Relaxed structures: CeAl

Films of CeAl with (110) faces were cut to different thicknesses. Each has the bulk's composition, and bare surfaces. The in-plane lattice was held at the bulk's, and all atoms relaxed.

CeAl (Cmcm), spin-polarized, relaxed in PBEsol:
{"group": "Cmcm", "cell": {"a": 9.34, "b": 7.318, "c": 5.212}, "sites": [["Al", "4a", 0, 0, 0], ["Al", "4c", 0, 0.3366, 0.75], ["Ce", "8g", 0.1966, 0.3184, 0.25]]}

The (110) surface of CeAl (Cmcm), 8.6 Å film, spin-polarized, relaxed in PBEsol:
12
Lattice="5.212 0 0 0 5.9327 0 0 0 20.1632" pbc="T T F"
Ce 1.303 1.64 6.535
Al 0.007 4.543 7.264
Al 2.599 4.543 7.264
Ce 3.909 1.575 7.835
Al 1.303 0.144 9.175
Ce 1.303 3.099 9.952
Ce 3.909 4.507 10.211
Al 3.909 1.529 10.988
Ce 1.303 0.098 12.328
Al 2.613 3.063 12.9
Al 5.205 3.063 12.9
Ce 3.909 0.033 13.629

The (110) surface of CeAl (Cmcm), 14.4 Å film, spin-polarized, relaxed in PBEsol:
20
Lattice="5.212 0 0 0 5.9327 0 0 0 25.9235" pbc="T T F"
Ce 1.303 1.622 6.511
Al 0.005 4.507 7.266
Al 2.601 4.507 7.266
Ce 3.909 1.544 7.84
Al 1.303 0.129 9.137
Ce 1.303 3.099 9.995
Ce 3.909 4.517 10.222
Al 3.909 1.568 10.989
Ce 1.303 0.206 12.278
Al 0 3.093 12.962
Al 2.606 3.093 12.962
Ce 3.909 0.047 13.646
Al 1.303 4.618 14.935
Ce 1.303 1.669 15.701
Ce 3.909 3.087 15.928
Al 3.909 0.124 16.787
Ce 1.303 4.642 18.083
Al 2.611 1.679 18.657
Al 5.207 1.679 18.657
Ce 3.909 4.564 19.412

The (110) surface of CeAl (Cmcm), 20.2 Å film, spin-polarized, relaxed in PBEsol:
28
Lattice="5.212 0 0 0 5.9327 0 0 0 31.6838" pbc="T T F"
Ce 1.303 1.624 6.509
Al 0.005 4.509 7.264
Al 2.601 4.509 7.264
Ce 3.909 1.546 7.839
Al 1.303 0.131 9.133
Ce 1.303 3.101 9.996
Ce 3.909 4.519 10.219
Al 3.909 1.57 10.991
Ce 1.303 0.209 12.269
Al 0 3.092 12.962
Al 2.606 3.092 12.962
Ce 3.909 0.045 13.653
Al 1.303 4.615 14.906
Ce 1.303 1.684 15.753
Ce 3.909 3.082 15.931
Al 3.909 0.151 16.778
Ce 1.303 4.721 18.031
Al 0 1.674 18.722
Al 2.606 1.674 18.722
Ce 3.909 4.558 19.415
Al 1.303 3.196 20.693
Ce 1.303 0.247 21.465
Ce 3.909 1.665 21.688
Al 3.909 4.635 22.55
Ce 1.303 3.22 23.845
Al 2.611 0.257 24.42
Al 5.207 0.257 24.42
Ce 3.909 3.142 25.175
